Relaxed structures: Rh3CuAl4

In Rh3CuAl4, one Cu atom in 4 was replaced by Li or Ni. All runs used one cell of 32 atoms, in which the atoms and the lattice relaxed.

Rh3CuAl4 (Pmmm), relaxed in r2SCAN+rVV10:
{"group": "Pmmm", "cell": {"a": 2.948, "b": 4.207, "c": 8.443}, "sites": [["Al", "1f", 0.5, 0.5, 0], ["Al", "1h", 0.5, 0.5, 0.5], ["Al", "2s", 0.5, 0, 0.2511], ["Cu", "1c", 0, 0, 0.5], ["Rh", "1a", 0, 0, 0], ["Rh", "2r", 0, 0.5, 0.2502]]}

Rh3CuAl4 (Pmmm), relaxed in HSE06:
{"group": "Pmmm", "cell": {"a": 2.937, "b": 4.221, "c": 8.489}, "sites": [["Al", "1f", 0.5, 0.5, 0], ["Al", "1h", 0.5, 0.5, 0.5], ["Al", "2s", 0.5, 0, 0.2485], ["Cu", "1c", 0, 0, 0.5], ["Rh", "1a", 0, 0, 0], ["Rh", "2r", 0, 0.5, 0.2487]]}

Rh3CuAl4 (Pmmm), relaxed in HISS:
{"group": "Pmmm", "cell": {"a": 2.919, "b": 4.211, "c": 8.477}, "sites": [["Al", "1f", 0.5, 0.5, 0], ["Al", "1h", 0.5, 0.5, 0.5], ["Al", "2s", 0.5, 0, 0.2481], ["Cu", "1c", 0, 0, 0.5], ["Rh", "1a", 0, 0, 0], ["Rh", "2r", 0, 0.5, 0.2483]]}

Li substituting for Cu in Rh3CuAl4 (Pmmm), 1 in 4, relaxed in r2SCAN:
{"group": "Fmmm", "cell": {"a": 8.441, "b": 11.824, "c": 16.945}, "sites": [["Al", "16k", 0.25, 0.1248, 0.25], ["Al", "16m", 0, 0.1249, 0.1246], ["Al", "16m", 0, 0.1254, 0.3741], ["Al", "16o", 0.2471, 0.1252, 0], ["Cu", "4a", 0, 0, 0], ["Cu", "8h", 0, 0.247, 0.5], ["Li", "4b", 0, 0, 0.5], ["Rh", "8c", 0, 0.25, 0.25], ["Rh", "8i", 0, 0, 0.2495], ["Rh", "16j", 0.25, 0.25, 0.1247], ["Rh", "16n", 0.249, 0, 0.3757]]}

Li substituting for Cu in Rh3CuAl4 (Pmmm), 1 in 4, relaxed in PBEsol:
{"group": "Fmmm", "cell": {"a": 8.432, "b": 11.787, "c": 16.926}, "sites": [["Al", "16k", 0.25, 0.1248, 0.25], ["Al", "16m", 0, 0.1249, 0.1246], ["Al", "16m", 0, 0.1254, 0.3741], ["Al", "16o", 0.2472, 0.1252, 0], ["Cu", "4a", 0, 0, 0], ["Cu", "8h", 0, 0.2472, 0.5], ["Li", "4b", 0, 0, 0.5], ["Rh", "8c", 0, 0.25, 0.25], ["Rh", "8i", 0, 0, 0.2494], ["Rh", "16j", 0.25, 0.25, 0.1249], ["Rh", "16n", 0.2489, 0, 0.3756]]}

Li substituting for Cu in Rh3CuAl4 (Pmmm), 1 in 4, relaxed in r2SCAN+rVV10:
{"group": "Fmmm", "cell": {"a": 8.421, "b": 11.8, "c": 16.903}, "sites": [["Al", "16k", 0.25, 0.1249, 0.25], ["Al", "16m", 0, 0.1249, 0.1245], ["Al", "16m", 0, 0.1253, 0.3743], ["Al", "16o", 0.2473, 0.1251, 0], ["Cu", "4a", 0, 0, 0], ["Cu", "8h", 0, 0.2472, 0.5], ["Li", "4b", 0, 0, 0.5], ["Rh", "8c", 0, 0.25, 0.25], ["Rh", "8i", 0, 0, 0.2495], ["Rh", "16j", 0.25, 0.25, 0.1248], ["Rh", "16n", 0.2491, 0, 0.3756]]}

Li substituting for Cu in Rh3CuAl4 (Pmmm), 1 in 4, relaxed in HSE06:
{"group": "Fmmm", "cell": {"a": 8.444, "b": 11.752, "c": 16.985}, "sites": [["Al", "16k", 0.25, 0.1249, 0.25], ["Al", "16m", 0, 0.1249, 0.1259], ["Al", "16m", 0, 0.1253, 0.3735], ["Al", "16o", 0.2485, 0.125, 0], ["Cu", "4a", 0, 0, 0], ["Cu", "8h", 0, 0.2477, 0.5], ["Li", "4b", 0, 0, 0.5], ["Rh", "8c", 0, 0.25, 0.25], ["Rh", "8i", 0, 0, 0.2495], ["Rh", "16j", 0.25, 0.25, 0.1253], ["Rh", "16n", 0.2489, 0, 0.3751]]}

Li substituting for Cu in Rh3CuAl4 (Pmmm), 1 in 4, relaxed in HISS:
{"group": "Fmmm", "cell": {"a": 8.424, "b": 11.688, "c": 16.955}, "sites": [["Al", "16k", 0.25, 0.125, 0.25], ["Al", "16m", 0, 0.1248, 0.1261], ["Al", "16m", 0, 0.1254, 0.3734], ["Al", "16o", 0.2487, 0.1251, 0], ["Cu", "4a", 0, 0, 0], ["Cu", "8h", 0, 0.2484, 0.5], ["Li", "4b", 0, 0, 0.5], ["Rh", "8c", 0, 0.25, 0.25], ["Rh", "8i", 0, 0, 0.2495], ["Rh", "16j", 0.25, 0.25, 0.1255], ["Rh", "16n", 0.2489, 0, 0.3748]]}

Ni substituting for Cu in Rh3CuAl4 (Pmmm), 1 in 4, relaxed in r2SCAN:
{"group": "Fmmm", "cell": {"a": 8.417, "b": 11.824, "c": 16.865}, "sites": [["Al", "16k", 0.25, 0.1251, 0.25], ["Al", "16m", 0, 0.1243, 0.3766], ["Al", "16m", 0, 0.1252, 0.1244], ["Al", "16o", 0.2468, 0.1243, 0.5], ["Cu", "4a", 0, 0, 0], ["Cu", "8h", 0, 0.248, 0], ["Ni", "4b", 0, 0, 0.5], ["Rh", "8c", 0, 0.25, 0.25], ["Rh", "8i", 0, 0, 0.2493], ["Rh", "16j", 0.25, 0.25, 0.1245], ["Rh", "16n", 0.249, 0, 0.3758]]}

Ni substituting for Cu in Rh3CuAl4 (Pmmm), 1 in 4, relaxed in PBEsol:
{"group": "Fmmm", "cell": {"a": 8.411, "b": 11.782, "c": 16.854}, "sites": [["Al", "16k", 0.25, 0.1251, 0.25], ["Al", "16m", 0, 0.1242, 0.3766], ["Al", "16m", 0, 0.1252, 0.1245], ["Al", "16o", 0.2467, 0.1242, 0.5], ["Cu", "4a", 0, 0, 0], ["Cu", "8h", 0, 0.2479, 0], ["Ni", "4b", 0, 0, 0.5], ["Rh", "8c", 0, 0.25, 0.25], ["Rh", "8i", 0, 0, 0.2494], ["Rh", "16j", 0.25, 0.25, 0.1246], ["Rh", "16n", 0.2491, 0, 0.3757]]}

Ni substituting for Cu in Rh3CuAl4 (Pmmm), 1 in 4, relaxed in r2SCAN+rVV10:
{"group": "Fmmm", "cell": {"a": 8.397, "b": 11.801, "c": 16.822}, "sites": [["Al", "16k", 0.25, 0.1251, 0.25], ["Al", "16m", 0, 0.1243, 0.3767], ["Al", "16m", 0, 0.1252, 0.1243], ["Al", "16o", 0.2469, 0.1243, 0.5], ["Cu", "4a", 0, 0, 0], ["Cu", "8h", 0, 0.2481, 0], ["Ni", "4b", 0, 0, 0.5], ["Rh", "8c", 0, 0.25, 0.25], ["Rh", "8i", 0, 0, 0.2494], ["Rh", "16j", 0.25, 0.25, 0.1246], ["Rh", "16n", 0.2491, 0, 0.3758]]}

Ni substituting for Cu in Rh3CuAl4 (Pmmm), 1 in 4, relaxed in HSE06:
{"group": "Fmmm", "cell": {"a": 8.412, "b": 11.787, "c": 16.866}, "sites": [["Al", "16k", 0.25, 0.1253, 0.25], ["Al", "16m", 0, 0.124, 0.3759], ["Al", "16m", 0, 0.1255, 0.1254], ["Al", "16o", 0.2461, 0.124, 0.5], ["Cu", "4a", 0, 0, 0], ["Cu", "8h", 0, 0.2478, 0], ["Ni", "4b", 0, 0, 0.5], ["Rh", "8c", 0, 0.25, 0.25], ["Rh", "8i", 0, 0, 0.2496], ["Rh", "16j", 0.25, 0.25, 0.1249], ["Rh", "16n", 0.2495, 0, 0.3755]]}

Ni substituting for Cu in Rh3CuAl4 (Pmmm), 1 in 4, relaxed in HISS:
{"group": "Fmmm", "cell": {"a": 8.375, "b": 11.767, "c": 16.79}, "sites": [["Al", "16k", 0.25, 0.1253, 0.25], ["Al", "16m", 0, 0.1239, 0.376], ["Al", "16m", 0, 0.1256, 0.1255], ["Al", "16o", 0.2456, 0.1239, 0.5], ["Cu", "4a", 0, 0, 0], ["Cu", "8h", 0, 0.248, 0], ["Ni", "4b", 0, 0, 0.5], ["Rh", "8c", 0, 0.25, 0.25], ["Rh", "8i", 0, 0, 0.2498], ["Rh", "16j", 0.25, 0.25, 0.1249], ["Rh", "16n", 0.25, 0, 0.3754]]}
